Relaxed structures: SiC

The crystal structure of SiC was changed from P63/mmc to zinc blende, WC type or P63mc. The composition was held, and the atoms and the lattice relaxed within each structure's symmetry.

SiC (P63/mmc), unstable to distortion according to a learned potential, relaxed in PBE+D3(BJ) (ABINIT):
{"group": "P6_3/mmc", "cell": {"a": 3.086, "c": 7.696}, "sites": [["C", "2b", 0, 0, 0.25], ["Si", "2c", "1/3", "2/3", 0.25]]}

SiC (F-43m), relaxed in PBE+D3(BJ) (ABINIT):
{"group": "F-43m", "cell": {"a": 4.349}, "sites": [["C", "4a", 0, 0, 0], ["Si", "4c", 0.25, 0.25, 0.25]]}

SiC (P-6m2), unstable to distortion according to a learned potential, relaxed in PBE+D3(BJ) (ABINIT):
{"group": "P-6m2", "cell": {"a": 2.829, "c": 2.556}, "sites": [["C", "1d", "1/3", "2/3", 0.5], ["Si", "1a", 0, 0, 0]]}

SiC (P63mc), relaxed in PBE+D3(BJ) (ABINIT):
{"group": "P6_3mc", "cell": {"a": 3.073, "c": 15.079}, "sites": [["C", "2a", 0, 0, 0.3744], ["C", "2b", "1/3", "2/3", 0.0415], ["C", "2b", "1/3", "2/3", 0.708], ["Si", "2a", 0, 0, 0.4997], ["Si", "2b", "1/3", "2/3", 0.1665], ["Si", "2b", "1/3", "2/3", 0.833]]}
